Relaxed structures: Pd7InSb2

One point defect at a time was put into Pd7InSb2: Pd vacancy (8-fold site); Sb vacancy. The perfect cell has 30 atoms. Its lattice was held, and the atoms relaxed.

A neutral Pd vacancy (8-fold site) in Pd7InSb2 (I4/mmm), 30-atom cell, relaxed in r2SCAN:
{"group": "F222", "cell": {"a": 5.712, "b": 17.135, "c": 21.962}, "sites": [["In", "4d", 0.25, 0.25, 0.75], ["In", "8i", 0.25, 0.0838, 0.25], ["Pd", "4b", 0, 0, 0.5], ["Pd", "4c", 0.25, 0.25, 0.25], ["Pd", "8f", 0, 0.1651, 0.5], ["Pd", "8f", 0, 0.1664, 0], ["Pd", "8g", 0, 0, 0.1597], ["Pd", "8g", 0, 0, 0.3409], ["Pd", "8i", 0.25, 0.0838, 0.75], ["Pd", "16k", 0.0011, 0.1665, 0.1587], ["Pd", "16k", 0.0029, 0.1665, 0.6583], ["Sb", "8h", 0.25, 0.25, 0.0808], ["Sb", "16k", 0.2454, 0.0812, 0.9196]]}

A neutral Pd vacancy (8-fold site) in Pd7InSb2 (I4/mmm), 30-atom cell, relaxed in PBEsol:
{"group": "F222", "cell": {"a": 5.659, "b": 16.978, "c": 21.881}, "sites": [["In", "4d", 0.25, 0.25, 0.75], ["In", "8i", 0.25, 0.0838, 0.25], ["Pd", "4b", 0, 0, 0.5], ["Pd", "4c", 0.25, 0.25, 0.25], ["Pd", "8f", 0, 0.1651, 0.5], ["Pd", "8f", 0, 0.1665, 0], ["Pd", "8g", 0, 0, 0.1599], ["Pd", "8g", 0, 0, 0.3409], ["Pd", "8i", 0.25, 0.0837, 0.75], ["Pd", "16k", 0.0012, 0.1664, 0.1589], ["Pd", "16k", 0.0031, 0.1665, 0.6584], ["Sb", "8h", 0.25, 0.25, 0.0808], ["Sb", "16k", 0.2443, 0.0811, 0.9198]]}

A neutral Sb vacancy in Pd7InSb2 (I4/mmm), 30-atom cell, relaxed in r2SCAN:
{"group": "Fmm2", "cell": {"a": 5.712, "b": 17.135, "c": 21.962}, "sites": [["In", "4a", 0, 0, 0.5021], ["In", "8c", 0, 0.1664, 0.0026], ["Pd", "4a", 0, 0, 0.9987], ["Pd", "8b", 0.25, 0.25, 0.0952], ["Pd", "8b", 0.25, 0.25, 0.2436], ["Pd", "8b", 0.25, 0.25, 0.4102], ["Pd", "8c", 0, 0.1669, 0.502], ["Pd", "16e", 0.24, 0.08, 0.0923], ["Pd", "16e", 0.2432, 0.081, 0.2497], ["Pd", "16e", 0.2485, 0.0841, 0.4084], ["Sb", "4a", 0, 0, 0.8294], ["Sb", "8c", 0, 0.1573, 0.6681], ["Sb", "8c", 0, 0.1691, 0.3283]]}

A neutral Sb vacancy in Pd7InSb2 (I4/mmm), 30-atom cell, relaxed in PBEsol:
{"group": "Fmm2", "cell": {"a": 5.659, "b": 16.978, "c": 21.881}, "sites": [["In", "4a", 0, 0, 0.4976], ["In", "8c", 0, 0.1663, 0.9975], ["Pd", "4a", 0, 0, 0.0007], ["Pd", "8b", 0.25, 0.25, 0.0897], ["Pd", "8b", 0.25, 0.25, 0.2557], ["Pd", "8b", 0.25, 0.25, 0.4055], ["Pd", "8c", 0, 0.1663, 0.4978], ["Pd", "16e", 0.2397, 0.0799, 0.907], ["Pd", "16e", 0.2421, 0.0807, 0.7517], ["Pd", "16e", 0.2491, 0.0838, 0.5913], ["Sb", "4a", 0, 0, 0.1714], ["Sb", "8c", 0, 0.1585, 0.3318], ["Sb", "8c", 0, 0.1682, 0.6716]]}
